Relaxed structures: In7GaP6Sb2

In In7GaP6Sb2, one In atom in 14 (site 4 of 5) was replaced by Al, Ge or Hg. All runs used one cell of 32 atoms, in which the atoms and the lattice relaxed.

In7GaP6Sb2 (Cm), relaxed in r2SCAN+D3(BJ):
{"group": "Cm", "cell": {"a": 8.481, "b": 8.46, "c": 11.917, "beta": 90.23}, "sites": [["Ga", "2a", 0.483, 0, 0.0067], ["In", "2a", 0.0159, 0, 0.005], ["In", "2a", 0.0161, 0.5, 0.5058], ["In", "2a", 0.4836, 0.5, 0.5064], ["In", "4b", 0.2491, 0.2662, 0.2387], ["In", "4b", 0.2528, 0.2339, 0.7487], ["P", "2a", 0.2507, 0.5, 0.3727], ["P", "2a", 0.262, 0, 0.8833], ["P", "4b", 0.0016, 0.2489, 0.6276], ["P", "4b", 0.4981, 0.2381, 0.1175], ["Sb", "2a", 0.2377, 0.5, 0.8825], ["Sb", "2a", 0.2477, 0, 0.3727]]}

Al substituting for In (site 4 of 5) in In7GaP6Sb2 (Cm), 1 in 14, relaxed in r2SCAN:
32
Lattice="0.0034 8.4673 0.009 -8.4781 -0.0034 0.0162 4.2143 -4.2193 11.903" pbc="T T T"
In -4.076 4.264 0.045
In -8.372 -0.01 0.051
Ga -4.349 -0.013 0.06
Ga -0.17 4.271 0.052
P -4.229 2.024 1.367
P -0.046 2.231 1.359
P -0.032 6.258 1.42
P -4.237 6.455 1.429
In -6.371 2.258 2.802
In -2.132 1.987 2.855
In -6.369 6.21 2.861
In -2.13 6.488 2.917
Sb -6.388 0.015 4.426
P -6.358 4.216 4.441
P -2.124 0.029 4.488
Sb -2.144 4.21 4.503
In -4.144 0.027 6.061
In -0.124 0.026 6.059
In -4.415 4.208 6.079
In 0.156 4.207 6.063
P -4.249 -2.124 7.481
P 0.005 -2.107 7.471
P -4.345 2.121 7.585
P 0.102 2.098 7.575
In -2.115 -2.252 8.914
In 2.123 -1.96 8.924
Al 2.123 1.984 8.908
In -2.114 2.25 8.939
P 2.198 0.123 10.422
Sb 2.003 4.158 10.42
Sb -2.241 -0.003 10.525
P -2.035 4.238 10.537

Al substituting for In (site 4 of 5) in In7GaP6Sb2 (Cm), 1 in 14, relaxed in PBEsol:
32
Lattice="0.0024 8.4301 0.0086 -8.4422 -0.0024 0.016 4.1972 -4.2016 11.8367" pbc="T T T"
In -8.337 -0.009 0.05
In -4.058 4.247 0.045
Ga -4.334 -0.01 0.063
Ga -0.173 4.251 0.058
P -4.212 2.02 1.36
P -0.045 2.218 1.352
P -0.033 6.234 1.414
P -4.22 6.426 1.422
In -2.123 1.977 2.838
In -6.344 2.25 2.784
In -6.342 6.181 2.844
In -2.121 6.463 2.899
Sb -6.36 0.016 4.401
P -6.332 4.196 4.417
P -2.116 0.03 4.463
Sb -2.134 4.194 4.478
In -4.124 0.027 6.027
In -0.126 0.025 6.024
In -4.397 4.19 6.045
In 0.157 4.188 6.03
P -4.229 -2.114 7.438
P 0.007 -2.098 7.429
P -4.318 2.111 7.54
P 0.097 2.089 7.53
In -2.104 -2.245 8.862
In 2.116 -1.949 8.873
Al 2.116 1.971 8.854
In -2.103 2.24 8.888
P 2.188 0.119 10.366
Sb 1.99 4.14 10.36
Sb -2.234 -0.006 10.468
P -2.03 4.219 10.477

Al substituting for In (site 4 of 5) in In7GaP6Sb2 (Cm), 1 in 14, relaxed in r2SCAN+D3(BJ):
32
Lattice="0.0035 8.4271 0.0089 -8.4387 -0.0034 0.0162 4.1946 -4.1993 11.8454" pbc="T T T"
In -4.055 4.244 0.045
In -8.333 -0.01 0.052
Ga -4.329 -0.013 0.06
Ga -0.17 4.251 0.053
P -4.209 2.014 1.359
P -0.046 2.221 1.351
P -0.033 6.228 1.413
P -4.217 6.425 1.422
In -2.122 1.977 2.84
In -6.341 2.248 2.784
In -6.339 6.179 2.846
In -2.12 6.458 2.903
Sb -6.359 0.015 4.403
P -6.328 4.194 4.419
P -2.115 0.029 4.467
Sb -2.134 4.19 4.482
In -4.125 0.028 6.032
In -0.124 0.026 6.03
In 0.157 4.186 6.034
In -4.396 4.188 6.05
P -4.229 -2.114 7.445
P 0.005 -2.097 7.435
P -4.324 2.111 7.549
P 0.102 2.088 7.54
In -2.105 -2.243 8.871
In 2.113 -1.949 8.882
Al 2.114 1.974 8.865
In -2.104 2.24 8.893
P 2.188 0.123 10.372
Sb 1.993 4.138 10.37
Sb -2.232 -0.003 10.475
P -2.026 4.217 10.487

Ge substituting for In (site 4 of 5) in In7GaP6Sb2 (Cm), 1 in 14, relaxed in r2SCAN:
32
Lattice="0.0004 8.4787 0.0006 -8.5454 -0.0004 0.0147 4.2513 -4.2382 11.8884" pbc="T T T"
In -4.125 4.269 0.045
Ga -0.161 4.271 0.06
In -8.413 8.45 0.06
Ga -4.402 8.45 0.071
P -4.26 2.019 1.361
P -0.044 2.218 1.355
P -0.032 6.259 1.42
P -4.277 6.458 1.426
In -2.147 1.979 2.836
In -6.42 2.252 2.791
In -6.422 6.219 2.857
In -2.15 6.49 2.897
Sb -6.434 0.016 4.436
P -6.413 4.217 4.434
P -2.138 0.021 4.476
Sb -2.166 4.208 4.483
In -4.164 0.016 6.047
In -0.131 0.023 6.046
In 0.146 4.222 6.037
In -4.449 4.215 6.054
P -4.269 -2.134 7.475
P -0.003 -2.11 7.467
P -4.344 2.124 7.566
P 0.062 2.112 7.555
In -2.129 -2.251 8.918
In 2.143 -1.975 8.879
Ge 2.139 1.982 8.87
In -2.131 2.268 8.899
P 2.217 0.093 10.42
Sb 2.024 4.162 10.423
Sb -2.261 0.014 10.504
P -2.046 4.237 10.516

Ge substituting for In (site 4 of 5) in In7GaP6Sb2 (Cm), 1 in 14, relaxed in PBEsol:
32
Lattice="0.0011 8.4476 0.0057 -8.5039 -0.001 0.0191 4.2241 -4.2152 11.8063" pbc="T T T"
In -4.104 4.261 0.048
Ga -0.166 4.264 0.062
In -8.369 8.418 0.073
Ga -4.384 8.418 0.084
P -4.237 2.018 1.349
P -0.052 2.213 1.34
P -0.036 6.24 1.42
P -4.253 6.432 1.43
In -2.138 1.97 2.819
In -6.391 2.252 2.762
In -6.39 6.194 2.845
In -2.138 6.467 2.896
Sb -6.406 0.022 4.399
P -6.385 4.198 4.407
P -2.13 0.026 4.453
Sb -2.156 4.185 4.466
In -4.149 0.019 6.009
In -0.128 0.026 6.007
In -4.436 4.199 6.023
In 0.152 4.206 6.006
P -4.25 -2.124 7.423
P -0.006 -2.101 7.414
P -4.332 2.115 7.525
P 0.068 2.102 7.514
In 2.131 -1.957 8.813
Ge 2.127 1.988 8.816
In -2.124 2.263 8.845
In -2.121 -2.24 8.857
P 2.195 0.105 10.341
Sb -2.26 0.016 10.437
P -2.045 4.226 10.449
Sb 2.006 4.158 10.36

Ge substituting for In (site 4 of 5) in In7GaP6Sb2 (Cm), 1 in 14, relaxed in r2SCAN+D3(BJ):
32
Lattice="0.0007 8.4381 0.0014 -8.5087 -0.0006 0.0151 4.2324 -4.2166 11.8209" pbc="T T T"
In -4.106 4.251 0.044
Ga -0.162 4.253 0.059
In -8.377 8.408 0.06
Ga -4.382 8.408 0.072
P -0.046 2.209 1.344
P -4.241 2.009 1.351
P -0.033 6.229 1.414
P -4.257 6.427 1.42
In -2.138 1.969 2.818
In -6.393 2.242 2.769
In -6.394 6.189 2.841
In -2.141 6.459 2.884
Sb -6.407 0.017 4.411
P -6.386 4.195 4.409
P -2.129 0.023 4.453
Sb -2.156 4.186 4.461
In -4.146 0.018 6.014
In -0.131 0.025 6.013
In -4.432 4.193 6.022
In 0.148 4.2 6.005
P -4.251 -2.124 7.433
P -0.003 -2.1 7.425
P -4.327 2.114 7.527
P 0.064 2.101 7.517
In 2.134 -1.963 8.829
Ge 2.13 1.974 8.818
In -2.123 2.26 8.846
In -2.12 -2.239 8.868
Sb -2.254 0.018 10.446
P 2.207 0.096 10.36
Sb 2.014 4.142 10.364
P -2.037 4.218 10.459

Hg substituting for In (site 4 of 5) in In7GaP6Sb2 (Cm), 1 in 14, relaxed in r2SCAN:
32
Lattice="-0.0095 8.4292 -0.0102 -8.5074 0.0094 0.018 4.2332 -4.2336 12.0559" pbc="T T T"
In -8.389 0.003 0.057
Ga -4.392 0.01 0.081
In -4.131 4.212 0.069
Ga -0.145 4.196 0.086
P -4.282 2.009 1.44
P -0.015 2.192 1.43
P -0.019 6.218 1.408
P -4.287 6.429 1.417
In -2.144 1.976 2.882
In -6.399 2.235 2.909
In -6.402 6.194 2.89
In -2.147 6.461 2.853
Sb -6.406 -0.003 4.539
P -2.123 -0.005 4.487
P -6.391 4.222 4.512
Sb -2.163 4.232 4.489
In -4.108 0.017 6.113
In -0.162 0.028 6.118
In -4.408 4.2 6.117
In 0.112 4.209 6.1
P -4.25 -2.115 7.583
P -0.005 -2.089 7.576
P -4.252 2.116 7.577
P -0.001 2.115 7.575
In -2.12 -2.245 9.045
In 2.134 -1.968 9.015
Hg 2.139 1.869 8.959
In -2.123 2.243 9.002
Sb -2.255 0.007 10.647
Sb 1.986 4.157 10.604
P 2.207 -0.009 10.689
P -2.055 4.203 10.652

Hg substituting for In (site 4 of 5) in In7GaP6Sb2 (Cm), 1 in 14, relaxed in PBEsol:
32
Lattice="-0.0085 8.3848 -0.0091 -8.467 0.0084 0.0179 4.2125 -4.2094 11.9874" pbc="T T T"
In -8.351 0.004 0.054
Ga -4.371 0.01 0.08
In -4.11 4.188 0.068
Ga -0.151 4.175 0.086
P -4.262 2 1.433
P -0.015 2.178 1.422
P -0.018 6.189 1.4
P -4.266 6.391 1.41
In -2.136 6.43 2.835
In -2.133 1.964 2.865
In -6.368 2.225 2.892
In -6.37 6.159 2.871
Sb -6.375 -0.005 4.515
P -2.113 -0.005 4.463
P -6.36 4.199 4.489
Sb -2.152 4.21 4.466
In -4.086 0.017 6.081
In -0.163 0.029 6.086
In -4.388 4.178 6.085
In 0.114 4.186 6.069
P -4.229 -2.103 7.542
P -0.002 -2.078 7.534
P -4.239 2.104 7.541
P 0.011 2.103 7.54
Hg 2.131 1.86 8.906
In -2.111 2.234 8.946
In -2.109 -2.234 8.992
In 2.125 -1.954 8.968
Sb 1.976 4.127 10.537
Sb -2.247 0.011 10.587
P 2.192 0.003 10.62
P -2.047 4.181 10.591

Hg substituting for In (site 4 of 5) in In7GaP6Sb2 (Cm), 1 in 14, relaxed in r2SCAN+D3(BJ):
32
Lattice="-0.0096 8.3857 -0.0106 -8.4666 0.0096 0.018 4.2129 -4.2126 12.0021" pbc="T T T"
In -8.349 0.002 0.057
Ga -4.37 0.009 0.08
In -4.112 4.188 0.069
Ga -0.145 4.174 0.085
P -4.262 1.997 1.433
P -0.015 2.18 1.423
P -0.019 6.186 1.4
P -4.266 6.396 1.409
In -2.137 6.428 2.837
In -2.133 1.966 2.868
In -6.367 2.223 2.895
In -6.371 6.162 2.874
Sb -6.375 -0.004 4.52
P -2.113 -0.005 4.467
P -6.36 4.2 4.491
Sb -2.154 4.21 4.469
In -4.086 0.016 6.086
In -0.162 0.028 6.092
In -4.389 4.178 6.09
In 0.112 4.188 6.072
P -0.004 -2.078 7.543
P -4.234 2.105 7.545
P 0.001 2.105 7.542
P -4.229 -2.104 7.55
Hg 2.126 1.857 8.919
In -2.109 -2.235 9.004
In 2.124 -1.956 8.974
In -2.113 2.232 8.961
Sb -2.245 0.007 10.599
P 2.197 -0.009 10.643
Sb 1.976 4.135 10.555
P -2.045 4.181 10.606
